Relaxed structures: TiVO4

One point defect at a time was put into TiVO4: O vacancy (next to 1 Ti and 2 V); V vacancy. The perfect cell has 24 atoms. Its lattice was held, and the atoms relaxed.

TiVO4 (Pnc2), spin-polarized, relaxed in r2SCAN:
{"group": "Pnc2", "cell": {"a": 4.833, "b": 4.498, "c": 5.474}, "sites": [["O", "4c", 0.1614, 0.2329, 0.8849], ["O", "4c", 0.3284, 0.7283, 0.6192], ["Ti", "2b", 0.5, 0, 0.826], ["V", "2a", 0, 0, 0.1659]]}

A neutral O vacancy (next to 1 Ti and 2 V) in TiVO4 (Pnc2), 24-atom cell, spin-polarized, relaxed in r2SCAN:
23
Lattice="-4.8334 4.4977 0 4.8334 4.4977 0 0 -4.4977 -5.4735" pbc="T T T"
O 1.62 -1.05 -4.798
O -1.611 0.992 -4.827
O 3.205 1.059 -4.833
O 1.644 3.462 -4.843
V -0.006 4.497 -4.578
V 0.055 0.091 -4.519
Ti 2.517 2.302 -3.678
Ti -2.465 2.239 -3.641
O -0.726 -1.192 -3.449
O -4.048 1.193 -3.358
O 0.875 1.191 -3.361
O -0.797 3.304 -3.288
O -1.599 1.197 -2.065
V 0.032 2.202 -2.08
O 1.625 3.27 -2.094
O -1.616 5.696 -2.056
O -3.184 3.273 -2.024
V 0.012 6.699 -1.838
Ti 2.456 4.451 -0.925
Ti -2.652 4.679 -0.917
O 0.704 1.148 -0.616
O 4.064 3.459 -0.604
O 0.661 5.359 -0.628

A neutral O vacancy (next to 1 Ti and 2 V) in TiVO4 (Pnc2), 24-atom cell, spin-polarized, relaxed in PBEsol:
23
Lattice="-4.8497 4.4754 0 4.8497 4.4754 0 0 -4.4754 -5.434" pbc="T T T"
O 1.594 -1.056 -4.774
O -1.595 0.961 -4.781
O 3.213 1.042 -4.774
O 1.622 3.464 -4.78
V -0.052 4.458 -4.571
V 0.086 0.063 -4.53
Ti -2.47 2.192 -3.591
Ti 2.528 2.335 -3.609
O -0.73 -1.186 -3.404
O 0.849 1.173 -3.372
O -4.069 1.179 -3.348
O -0.788 3.309 -3.302
V 0.051 2.167 -2.095
O -1.586 1.225 -2.027
O -3.199 3.249 -2.006
O 1.593 3.265 -2.05
O -1.617 5.695 -2.024
V 0.044 6.659 -1.855
Ti 2.478 4.43 -0.884
Ti -2.648 4.658 -0.881
O 0.689 5.397 -0.654
O 0.696 1.133 -0.605
O 4.078 3.412 -0.634

A neutral V vacancy in TiVO4 (Pnc2), 24-atom cell, spin-polarized, relaxed in r2SCAN:
23
Lattice="-4.8334 4.4977 0 4.8334 4.4977 0 0 -4.4977 -5.4735" pbc="T T T"
O 1.571 -1.018 -4.771
O -1.551 1.04 -4.829
O 3.263 1.018 -4.771
O 1.551 3.458 -4.829
V 0.094 0.254 -4.583
V -0.094 4.244 -4.583
O -0.786 -1.068 -3.561
O -4.047 1.068 -3.561
Ti -2.666 2.13 -3.575
Ti 2.666 2.368 -3.575
O 0.743 1.239 -3.396
O -0.743 3.258 -3.396
O 3.067 1.118 -2.155
O -3.067 3.38 -2.155
O -1.569 1.262 -2.061
O 1.569 3.236 -2.061
V 0 2.249 -1.733
Ti -2.417 4.498 -0.899
Ti 2.417 4.498 -0.839
O 0.768 1.12 -0.72
O -0.768 3.378 -0.72
O 4.019 3.55 -0.529
O 0.815 5.446 -0.529

A neutral V vacancy in TiVO4 (Pnc2), 24-atom cell, spin-polarized, relaxed in PBEsol:
23
Lattice="-4.8497 4.4754 0 4.8497 4.4754 0 0 -4.4754 -5.434" pbc="T T T"
O -1.553 1.025 -4.766
O 1.553 3.451 -4.766
O 1.598 -1.006 -4.746
O 3.252 1.006 -4.746
V 0.069 0.271 -4.576
V -0.069 4.204 -4.576
O -0.766 -1.079 -3.565
O -4.084 1.079 -3.565
Ti -2.695 2.17 -3.49
Ti 2.695 2.305 -3.49
O 0.766 1.24 -3.382
O -0.766 3.235 -3.382
O -1.552 1.239 -2.054
O 3.11 1.184 -2.078
O 1.552 3.237 -2.054
O -3.11 3.292 -2.078
V 0 2.238 -1.739
Ti -2.425 4.475 -0.928
Ti 2.425 4.475 -0.835
O 0.773 1.102 -0.724
O -0.773 3.373 -0.724
O 4.035 3.53 -0.554
O 0.815 5.421 -0.554
